Relaxed structures: InGaAsP

Films of InGaAsP with (11-20) faces were cut to different thicknesses. Each has the bulk's composition, and bare surfaces. Indices refer to the conventional cell of the ordered crystal (P3m1). The in-plane lattice was held at the bulk's, and all atoms relaxed.

The (11-20) surface of InGaAsP (P3m1), 4.1 Å film, relaxed in PBE (Quantum ESPRESSO):
8
Lattice="6.8017 0 0 0 7.1559 0 0 0 15.0645" pbc="T T F"
As 0.866 3.646 6.312
P 4.493 5.885 6.257
In 3.322 3.867 7.226
Ga 6.624 5.684 7.185
In 3.322 0.289 7.839
Ga 6.624 2.106 7.879
As 0.866 0.068 8.752
P 4.493 2.307 8.808

The (11-20) surface of InGaAsP (P3m1), 6.2 Å film, relaxed in PBE (Quantum ESPRESSO):
12
Lattice="6.8017 0 0 0 7.1559 0 0 0 17.129" pbc="T T F"
As 0.746 3.42 6.31
P 4.421 6.116 6.272
In 3.284 3.922 6.807
Ga 6.596 5.597 6.924
As 0.874 0.011 8.564
P 4.442 2.402 8.564
Ga 0.081 2.478 8.564
In 3.625 7.089 8.564
Ga 6.596 5.597 10.205
In 3.284 3.922 10.322
As 0.746 3.42 10.819
P 4.421 6.116 10.857

The (11-20) surface of InGaAsP (P3m1), 8.3 Å film, relaxed in PBE (Quantum ESPRESSO):
16
Lattice="6.8017 0 0 0 7.1559 0 0 0 19.1935" pbc="T T F"
P 4.41 6.066 6.243
As 0.741 3.462 6.333
In 3.253 3.932 6.936
Ga 6.555 5.595 7.016
In 3.549 7.128 8.422
Ga 0.037 2.425 8.495
As 0.842 0.012 8.587
P 4.423 2.389 8.595
As 0.842 3.59 10.607
P 4.423 5.967 10.599
Ga 0.037 6.003 10.699
In 3.549 3.55 10.771
Ga 6.555 2.017 12.177
In 3.253 0.354 12.258
As 0.741 7.04 12.86
P 4.41 2.488 12.951
